Relaxed structures: MgCN2

The amount of Se in MgCN2 was varied, by putting it in place of one Mg atom in cells of 64, 32 and 16 atoms. In each cell the atoms and the lattice relaxed.

Se substituting for Mg in MgCN2 (R-3m), 6.25% Se, relaxed in HSE06:
{"group": "C2/m", "cell": {"a": 12.164, "b": 13.066, "c": 9.052, "beta": 98.21}, "sites": [["C", "2a", 0, 0, 0], ["C", "2b", 0, 0.5, 0], ["C", "4f", 0.25, 0.25, 0.5], ["C", "4g", 0, 0.2502, 0], ["C", "4i", 0.2246, 0, 0.5174], ["C", "8j", 0.1204, 0.3781, 0.7456], ["C", "8j", 0.1246, 0.1285, 0.757], ["Mg", "2c", 0, 0, 0.5], ["Mg", "4e", 0.25, 0.25, 0], ["Mg", "4h", 0, 0.2493, 0.5], ["Mg", "4i", 0.248, 0, 0.0027], ["Mg", "8j", 0.123, 0.1246, 0.2526], ["Mg", "8j", 0.1327, 0.376, 0.2459], ["N", "4i", 0.0863, 0, 0.0872], ["N", "4i", 0.0898, 0.5, 0.0794], ["N", "4i", 0.1541, 0, 0.4047], ["N", "4i", 0.2092, 0.5, 0.3714], ["N", "8j", 0.0297, 0.3772, 0.6639], ["N", "8j", 0.0423, 0.1282, 0.6631], ["N", "8j", 0.0864, 0.25, 0.0872], ["N", "8j", 0.1636, 0.251, 0.4131], ["N", "8j", 0.2071, 0.1289, 0.851], ["N", "8j", 0.208, 0.3768, 0.8272], ["Se", "2d", 0, 0.5, 0.5]]}

Se substituting for Mg in MgCN2 (R-3m), 6.25% Se, relaxed in PBEsol:
{"group": "C2/m", "cell": {"a": 12.107, "b": 13.008, "c": 9.063, "beta": 97.51}, "sites": [["C", "2a", 0, 0, 0], ["C", "2b", 0, 0.5, 0], ["C", "4f", 0.25, 0.25, 0.5], ["C", "4g", 0, 0.2504, 0], ["C", "4i", 0.2243, 0, 0.5171], ["C", "8j", 0.1207, 0.3779, 0.746], ["C", "8j", 0.1245, 0.1283, 0.7566], ["Mg", "2c", 0, 0, 0.5], ["Mg", "4e", 0.25, 0.25, 0], ["Mg", "4h", 0, 0.2491, 0.5], ["Mg", "4i", 0.248, 0, 0.0025], ["Mg", "8j", 0.1229, 0.1248, 0.2521], ["Mg", "8j", 0.1328, 0.3761, 0.2464], ["N", "4i", 0.0862, 0, 0.0884], ["N", "4i", 0.0896, 0.5, 0.0814], ["N", "4i", 0.1549, 0, 0.4029], ["N", "4i", 0.21, 0.5, 0.3706], ["N", "8j", 0.0301, 0.3767, 0.663], ["N", "8j", 0.0423, 0.1279, 0.6616], ["N", "8j", 0.0864, 0.2502, 0.0884], ["N", "8j", 0.1636, 0.2511, 0.4119], ["N", "8j", 0.2068, 0.1287, 0.8518], ["N", "8j", 0.2083, 0.3767, 0.8292], ["Se", "2d", 0, 0.5, 0.5]]}

Se substituting for Mg in MgCN2 (R-3m), 6.25% Se, relaxed in r2SCAN:
{"group": "C2/m", "cell": {"a": 12.142, "b": 13.026, "c": 9.05, "beta": 97.81}, "sites": [["C", "2a", 0, 0, 0], ["C", "2b", 0, 0.5, 0], ["C", "4f", 0.25, 0.25, 0.5], ["C", "4g", 0, 0.2504, 0], ["C", "4i", 0.2247, 0, 0.5173], ["C", "8j", 0.1208, 0.3776, 0.7464], ["C", "8j", 0.1243, 0.1284, 0.7569], ["Mg", "2c", 0, 0, 0.5], ["Mg", "4e", 0.25, 0.25, 0], ["Mg", "4h", 0, 0.2491, 0.5], ["Mg", "4i", 0.2477, 0, 0.0027], ["Mg", "8j", 0.123, 0.1247, 0.2523], ["Mg", "8j", 0.133, 0.3761, 0.246], ["N", "4i", 0.0861, 0, 0.0877], ["N", "4i", 0.0897, 0.5, 0.08], ["N", "4i", 0.155, 0, 0.4039], ["N", "4i", 0.2098, 0.5, 0.3707], ["N", "8j", 0.0299, 0.3759, 0.6649], ["N", "8j", 0.0421, 0.1278, 0.6626], ["N", "8j", 0.0864, 0.2502, 0.0874], ["N", "8j", 0.1636, 0.2512, 0.4127], ["N", "8j", 0.2066, 0.1289, 0.8512], ["N", "8j", 0.2084, 0.3767, 0.8282], ["Se", "2d", 0, 0.5, 0.5]]}

Se substituting for Mg in MgCN2 (R-3m), 6.25% Se, relaxed in r2SCAN+rVV10:
{"group": "C2/m", "cell": {"a": 12.077, "b": 12.964, "c": 9.039, "beta": 97.45}, "sites": [["C", "2a", 0, 0, 0], ["C", "2b", 0, 0.5, 0], ["C", "4f", 0.25, 0.25, 0.5], ["C", "4g", 0, 0.2505, 0], ["C", "4i", 0.2249, 0, 0.5171], ["C", "8j", 0.1209, 0.3775, 0.7465], ["C", "8j", 0.1241, 0.1283, 0.7568], ["Mg", "2c", 0, 0, 0.5], ["Mg", "4e", 0.25, 0.25, 0], ["Mg", "4h", 0, 0.249, 0.5], ["Mg", "4i", 0.2476, 0, 0.0027], ["Mg", "8j", 0.1229, 0.1248, 0.2522], ["Mg", "8j", 0.133, 0.3761, 0.2461], ["N", "4i", 0.0857, 0, 0.0886], ["N", "4i", 0.0895, 0.5, 0.0808], ["N", "4i", 0.1558, 0, 0.4032], ["N", "4i", 0.2103, 0.5, 0.3702], ["N", "8j", 0.0302, 0.3758, 0.6645], ["N", "8j", 0.0423, 0.1277, 0.6619], ["N", "8j", 0.0861, 0.2503, 0.0881], ["N", "8j", 0.1639, 0.2513, 0.4121], ["N", "8j", 0.2061, 0.1288, 0.8517], ["N", "8j", 0.2083, 0.3766, 0.8291], ["Se", "2d", 0, 0.5, 0.5]]}

Se substituting for Mg in MgCN2 (R-3m), 12.5% Se, relaxed in HSE06:
{"group": "C2/m", "cell": {"a": 11.816, "b": 6.519, "c": 10.161, "beta": 111.95}, "sites": [["C", "4i", 0.2172, 0.5, 0.2329], ["C", "4i", 0.249, 0, 0.2471], ["C", "8j", 0.0015, 0.2428, 0.2558], ["Mg", "2a", 0, 0, 0], ["Mg", "2b", 0, 0.5, 0], ["Mg", "2d", 0, 0.5, 0.5], ["Mg", "4e", 0.25, 0.25, 0], ["Mg", "4f", 0.25, 0.25, 0.5], ["N", "4i", 0.1986, 0.5, 0.1043], ["N", "4i", 0.202, 0, 0.1175], ["N", "4i", 0.2043, 0.5, 0.6237], ["N", "4i", 0.2321, 0.5, 0.356], ["N", "8j", 0.0389, 0.2443, 0.8724], ["N", "8j", 0.0443, 0.2451, 0.3868], ["Se", "2c", 0, 0, 0.5]]}

Se substituting for Mg in MgCN2 (R-3m), 12.5% Se, relaxed in PBEsol:
{"group": "C2/m", "cell": {"a": 11.713, "b": 6.494, "c": 10.222, "beta": 112.12}, "sites": [["C", "4i", 0.2168, 0.5, 0.2327], ["C", "4i", 0.2489, 0, 0.2477], ["C", "8j", 0.0008, 0.243, 0.2551], ["Mg", "2a", 0, 0, 0], ["Mg", "2b", 0, 0.5, 0], ["Mg", "2d", 0, 0.5, 0.5], ["Mg", "4e", 0.25, 0.25, 0], ["Mg", "4f", 0.25, 0.25, 0.5], ["N", "4i", 0.1997, 0.5, 0.1045], ["N", "4i", 0.2025, 0, 0.1177], ["N", "4i", 0.2048, 0.5, 0.6225], ["N", "4i", 0.2309, 0.5, 0.356], ["N", "8j", 0.0393, 0.2443, 0.8738], ["N", "8j", 0.043, 0.2459, 0.3863], ["Se", "2c", 0, 0, 0.5]]}

Se substituting for Mg in MgCN2 (R-3m), 12.5% Se, relaxed in r2SCAN:
{"group": "C2/m", "cell": {"a": 11.762, "b": 6.504, "c": 10.196, "beta": 111.99}, "sites": [["C", "4i", 0.2173, 0.5, 0.233], ["C", "4i", 0.2489, 0, 0.2475], ["C", "8j", 0.0008, 0.2433, 0.2549], ["Mg", "2a", 0, 0, 0], ["Mg", "2b", 0, 0.5, 0], ["Mg", "2d", 0, 0.5, 0.5], ["Mg", "4e", 0.25, 0.25, 0], ["Mg", "4f", 0.25, 0.25, 0.5], ["N", "4i", 0.1995, 0.5, 0.1048], ["N", "4i", 0.2023, 0, 0.1179], ["N", "4i", 0.2047, 0.5, 0.6232], ["N", "4i", 0.2313, 0.5, 0.3558], ["N", "8j", 0.0395, 0.2444, 0.8734], ["N", "8j", 0.0438, 0.247, 0.3858], ["Se", "2c", 0, 0, 0.5]]}

Se substituting for Mg in MgCN2 (R-3m), 12.5% Se, relaxed in r2SCAN+rVV10:
{"group": "C2/m", "cell": {"a": 11.688, "b": 6.475, "c": 10.2, "beta": 112.08}, "sites": [["C", "4i", 0.2174, 0.5, 0.2331], ["C", "4i", 0.2489, 0, 0.2478], ["C", "8j", 0.0005, 0.2436, 0.2547], ["Mg", "2a", 0, 0, 0], ["Mg", "2b", 0, 0.5, 0], ["Mg", "2d", 0, 0.5, 0.5], ["Mg", "4e", 0.25, 0.25, 0], ["Mg", "4f", 0.25, 0.25, 0.5], ["N", "4i", 0.2002, 0.5, 0.105], ["N", "4i", 0.2026, 0, 0.1181], ["N", "4i", 0.205, 0.5, 0.6228], ["N", "4i", 0.2309, 0.5, 0.3557], ["N", "8j", 0.0396, 0.2446, 0.8737], ["N", "8j", 0.0432, 0.2473, 0.3856], ["Se", "2c", 0, 0, 0.5]]}

Se substituting for Mg in MgCN2 (R-3m), 25% Se, relaxed in HSE06:
16
Lattice="3.2518 -2.0352 4.6839 0 4.2235 4.7477 -3.2518 -2.0352 4.6839" pbc="T T T"
C -0.003 2.004 2.342
N -0.003 1.409 3.408
N -1.751 -0.961 3.647
N 1.745 -0.961 3.647
Mg -0.003 -1.972 4.736
Mg -1.628 1.083 4.725
Mg 1.623 1.083 4.725
N -0.003 -0.022 5.868
C -1.527 -3.058 7.058
C 1.521 -3.058 7.058
C -0.003 0.121 7.085
N -0.003 0.263 8.299
N -1.517 1.12 10.626
N 1.512 1.12 10.626
N -0.003 -1.455 10.658
Se -0.003 0.239 13.755

Se substituting for Mg in MgCN2 (R-3m), 25% Se, relaxed in PBEsol:
16
Lattice="3.233 -2.0259 4.6886 0 4.1614 4.7339 -3.233 -2.0259 4.6886" pbc="T T T"
C -0.003 1.973 2.329
N -0.003 1.348 3.388
N -1.719 -0.98 3.65
N 1.714 -0.98 3.65
Mg -0.003 -1.962 4.735
Mg -1.617 1.072 4.72
Mg 1.612 1.072 4.72
N -0.003 -0.026 5.857
C -1.535 -3.047 7.065
C 1.53 -3.047 7.065
C -0.003 0.102 7.083
N -0.003 0.23 8.309
N -1.536 1.098 10.601
N 1.53 1.098 10.601
N -0.003 -1.438 10.661
Se -0.003 0.155 13.81

Se substituting for Mg in MgCN2 (R-3m), 25% Se, relaxed in r2SCAN:
16
Lattice="3.2443 -2.0321 4.6985 0 4.1889 4.7503 -3.2443 -2.0321 4.6985" pbc="T T T"
C -0.003 1.98 2.341
N -0.003 1.383 3.411
N -1.725 -0.952 3.653
N 1.719 -0.952 3.653
Mg -1.623 1.079 4.741
Mg 1.618 1.079 4.741
Mg -0.003 -1.974 4.755
N -0.003 -0.031 5.884
C -1.541 -3.051 7.078
C 1.536 -3.051 7.078
C -0.003 0.106 7.105
N -0.003 0.243 8.324
N -1.523 1.085 10.643
N 1.518 1.085 10.643
N -0.003 -1.466 10.687
Se -0.003 0.2 13.777

Se substituting for Mg in MgCN2 (R-3m), 25% Se, relaxed in r2SCAN+rVV10:
16
Lattice="3.2277 -2.0274 4.6961 0 4.1511 4.7357 -3.2277 -2.0274 4.6961" pbc="T T T"
C -0.003 1.957 2.328
N -0.003 1.351 3.393
N -1.713 -0.954 3.653
N 1.707 -0.954 3.653
Mg -1.614 1.066 4.732
Mg 1.609 1.066 4.732
Mg -0.003 -1.965 4.754
N -0.003 -0.037 5.876
C -1.539 -3.044 7.076
C 1.533 -3.044 7.076
C -0.003 0.096 7.096
N -0.003 0.23 8.316
N -1.521 1.058 10.625
N 1.516 1.058 10.625
N -0.003 -1.471 10.675
Se -0.003 0.162 13.764
